Relaxed structures: Sc2ZnAl

Biaxial strain was applied to Sc2ZnAl in the (110) plane. Positive strain is tensile. The atoms and the rest of the lattice relaxed, so that the only stress is the imposed one.

Sc2ZnAl (P4/mmm), relaxed in SG4 (VASP):
{"group": "P4/mmm", "cell": {"a": 3.312, "c": 6.753}, "sites": [["Al", "1d", 0.5, 0.5, 0.5], ["Sc", "2g", 0, 0, 0.2418], ["Zn", "1c", 0.5, 0.5, 0]]}

Sc2ZnAl (P4/mmm), relaxed in r2SCAN+D3(BJ) (our DFT code):
{"group": "P4/mmm", "cell": {"a": 3.31, "c": 6.747}, "sites": [["Al", "1d", 0.5, 0.5, 0.5], ["Sc", "2g", 0, 0, 0.2418], ["Zn", "1c", 0.5, 0.5, 0]]}

Sc2ZnAl (P4/mmm), relaxed in HSEsol (our DFT code):
{"group": "P4/mmm", "cell": {"a": 3.31, "c": 6.752}, "sites": [["Al", "1d", 0.5, 0.5, 0.5], ["Sc", "2g", 0, 0, 0.2427], ["Zn", "1c", 0.5, 0.5, 0]]}

Sc2ZnAl (P4/mmm), +1% biaxial strain in the (110) plane, relaxed in r2SCAN (our DFT code):
{"group": "Cmmm", "cell": {"a": 4.695, "b": 4.761, "c": 6.857}, "sites": [["Al", "2c", 0, 0.5, 0.5], ["Sc", "4k", 0, 0, 0.2417], ["Zn", "2b", 0, 0.5, 0]]}

Sc2ZnAl (P4/mmm), +1% biaxial strain in the (110) plane, relaxed in PBEsol (our DFT code):
{"group": "Cmmm", "cell": {"a": 4.648, "b": 4.715, "c": 6.817}, "sites": [["Al", "2c", 0, 0.5, 0.5], ["Sc", "4k", 0, 0, 0.2414], ["Zn", "2b", 0, 0.5, 0]]}

Sc2ZnAl (P4/mmm), +1% biaxial strain in the (110) plane, relaxed in SG4 (VASP):
{"group": "Cmmm", "cell": {"a": 4.663, "b": 4.73, "c": 6.821}, "sites": [["Al", "2c", 0, 0.5, 0.5], ["Sc", "4k", 0, 0, 0.2417], ["Zn", "2b", 0, 0.5, 0]]}

Sc2ZnAl (P4/mmm), +1% biaxial strain in the (110) plane, relaxed in r2SCAN+D3(BJ) (our DFT code):
{"group": "Cmmm", "cell": {"a": 4.662, "b": 4.728, "c": 6.815}, "sites": [["Al", "2c", 0, 0.5, 0.5], ["Sc", "4k", 0, 0, 0.2417], ["Zn", "2b", 0, 0.5, 0]]}

Sc2ZnAl (P4/mmm), +1% biaxial strain in the (110) plane, relaxed in HSEsol (our DFT code):
{"group": "Cmmm", "cell": {"a": 4.664, "b": 4.728, "c": 6.819}, "sites": [["Al", "2c", 0, 0.5, 0.5], ["Sc", "4k", 0, 0, 0.2429], ["Zn", "2b", 0, 0.5, 0]]}

Sc2ZnAl (P4/mmm), +1% biaxial strain in the (110) plane, relaxed in HSE06 (our DFT code):
{"group": "Cmmm", "cell": {"a": 4.707, "b": 4.772, "c": 6.884}, "sites": [["Al", "2c", 0, 0.5, 0.5], ["Sc", "4k", 0, 0, 0.2443], ["Zn", "2b", 0, 0.5, 0]]}

Sc2ZnAl (P4/mmm), +2% biaxial strain in the (110) plane, relaxed in r2SCAN (our DFT code):
{"group": "Cmmm", "cell": {"a": 4.675, "b": 4.808, "c": 6.924}, "sites": [["Al", "2c", 0, 0.5, 0.5], ["Sc", "4k", 0, 0, 0.2417], ["Zn", "2b", 0, 0.5, 0]]}

Sc2ZnAl (P4/mmm), +2% biaxial strain in the (110) plane, relaxed in PBEsol (our DFT code):
{"group": "Cmmm", "cell": {"a": 4.627, "b": 4.762, "c": 6.884}, "sites": [["Al", "2c", 0, 0.5, 0.5], ["Sc", "4k", 0, 0, 0.2413], ["Zn", "2b", 0, 0.5, 0]]}

Sc2ZnAl (P4/mmm), +2% biaxial strain in the (110) plane, relaxed in SG4 (VASP):
{"group": "Cmmm", "cell": {"a": 4.643, "b": 4.777, "c": 6.888}, "sites": [["Al", "2c", 0, 0.5, 0.5], ["Sc", "4k", 0, 0, 0.2417], ["Zn", "2b", 0, 0.5, 0]]}

Sc2ZnAl (P4/mmm), +2% biaxial strain in the (110) plane, relaxed in r2SCAN+D3(BJ) (our DFT code):
{"group": "Cmmm", "cell": {"a": 4.643, "b": 4.774, "c": 6.882}, "sites": [["Al", "2c", 0, 0.5, 0.5], ["Sc", "4k", 0, 0, 0.2417], ["Zn", "2b", 0, 0.5, 0]]}

Sc2ZnAl (P4/mmm), +2% biaxial strain in the (110) plane, relaxed in HSEsol (our DFT code):
{"group": "Cmmm", "cell": {"a": 4.645, "b": 4.775, "c": 6.887}, "sites": [["Al", "2c", 0, 0.5, 0.5], ["Sc", "4k", 0, 0, 0.2433], ["Zn", "2b", 0, 0.5, 0]]}

Sc2ZnAl (P4/mmm), +2% biaxial strain in the (110) plane, relaxed in HSE06 (our DFT code):
{"group": "Cmmm", "cell": {"a": 4.687, "b": 4.82, "c": 6.952}, "sites": [["Al", "2c", 0, 0.5, 0.5], ["Sc", "4k", 0, 0, 0.2447], ["Zn", "2b", 0, 0.5, 0]]}

Sc2ZnAl (P4/mmm), +3% biaxial strain in the (110) plane, relaxed in r2SCAN (our DFT code):
{"group": "Cmmm", "cell": {"a": 4.655, "b": 4.855, "c": 6.992}, "sites": [["Al", "2c", 0, 0.5, 0.5], ["Sc", "4k", 0, 0, 0.2417], ["Zn", "2b", 0, 0.5, 0]]}

Sc2ZnAl (P4/mmm), +3% biaxial strain in the (110) plane, relaxed in PBEsol (our DFT code):
{"group": "Cmmm", "cell": {"a": 4.607, "b": 4.809, "c": 6.952}, "sites": [["Al", "2c", 0, 0.5, 0.5], ["Sc", "4k", 0, 0, 0.2413], ["Zn", "2b", 0, 0.5, 0]]}

Sc2ZnAl (P4/mmm), +3% biaxial strain in the (110) plane, relaxed in SG4 (VASP):
{"group": "Cmmm", "cell": {"a": 4.623, "b": 4.824, "c": 6.956}, "sites": [["Al", "2c", 0, 0.5, 0.5], ["Sc", "4k", 0, 0, 0.2417], ["Zn", "2b", 0, 0.5, 0]]}

Sc2ZnAl (P4/mmm), +3% biaxial strain in the (110) plane, relaxed in r2SCAN+D3(BJ) (our DFT code):
{"group": "Cmmm", "cell": {"a": 4.623, "b": 4.821, "c": 6.95}, "sites": [["Al", "2c", 0, 0.5, 0.5], ["Sc", "4k", 0, 0, 0.2416], ["Zn", "2b", 0, 0.5, 0]]}

Sc2ZnAl (P4/mmm), +3% biaxial strain in the (110) plane, relaxed in HSEsol (our DFT code):
{"group": "Cmmm", "cell": {"a": 4.624, "b": 4.822, "c": 6.954}, "sites": [["Al", "2c", 0, 0.5, 0.5], ["Sc", "4k", 0, 0, 0.2437], ["Zn", "2b", 0, 0.5, 0]]}

Sc2ZnAl (P4/mmm), +3% biaxial strain in the (110) plane, relaxed in HSE06 (our DFT code):
{"group": "Cmmm", "cell": {"a": 4.667, "b": 4.867, "c": 7.021}, "sites": [["Al", "2c", 0, 0.5, 0.5], ["Sc", "4k", 0, 0, 0.2451], ["Zn", "2b", 0, 0.5, 0]]}

Sc2ZnAl (P4/mmm), +3% biaxial strain in the (110) plane, other dimensions held, relaxed in r2SCAN (our DFT code):
{"group": "Cmmm", "cell": {"a": 4.714, "b": 4.855, "c": 6.992}, "sites": [["Al", "2c", 0, 0.5, 0.5], ["Sc", "4k", 0, 0, 0.2417], ["Zn", "2b", 0, 0.5, 0]]}

Sc2ZnAl (P4/mmm), +3% biaxial strain in the (110) plane, other dimensions held, relaxed in PBEsol (our DFT code):
{"group": "Cmmm", "cell": {"a": 4.669, "b": 4.809, "c": 6.952}, "sites": [["Al", "2c", 0, 0.5, 0.5], ["Sc", "4k", 0, 0, 0.2413], ["Zn", "2b", 0, 0.5, 0]]}

Sc2ZnAl (P4/mmm), +3% biaxial strain in the (110) plane, other dimensions held, relaxed in SG4 (VASP):
{"group": "Cmmm", "cell": {"a": 4.684, "b": 4.824, "c": 6.956}, "sites": [["Al", "2c", 0, 0.5, 0.5], ["Sc", "4k", 0, 0, 0.2417], ["Zn", "2b", 0, 0.5, 0]]}

Sc2ZnAl (P4/mmm), +3% biaxial strain in the (110) plane, other dimensions held, relaxed in r2SCAN+D3(BJ) (our DFT code):
{"group": "Cmmm", "cell": {"a": 4.681, "b": 4.821, "c": 6.95}, "sites": [["Al", "2c", 0, 0.5, 0.5], ["Sc", "4k", 0, 0, 0.2417], ["Zn", "2b", 0, 0.5, 0]]}

Sc2ZnAl (P4/mmm), +3% biaxial strain in the (110) plane, other dimensions held, relaxed in HSEsol (our DFT code):
{"group": "Cmmm", "cell": {"a": 4.682, "b": 4.822, "c": 6.954}, "sites": [["Al", "2c", 0, 0.5, 0.5], ["Sc", "4k", 0, 0, 0.2434], ["Zn", "2b", 0, 0.5, 0]]}

Sc2ZnAl (P4/mmm), +3% biaxial strain in the (110) plane, other dimensions held, relaxed in HSE06 (our DFT code):
{"group": "Cmmm", "cell": {"a": 4.725, "b": 4.867, "c": 7.021}, "sites": [["Al", "2c", 0, 0.5, 0.5], ["Sc", "4k", 0, 0, 0.245], ["Zn", "2b", 0, 0.5, 0]]}
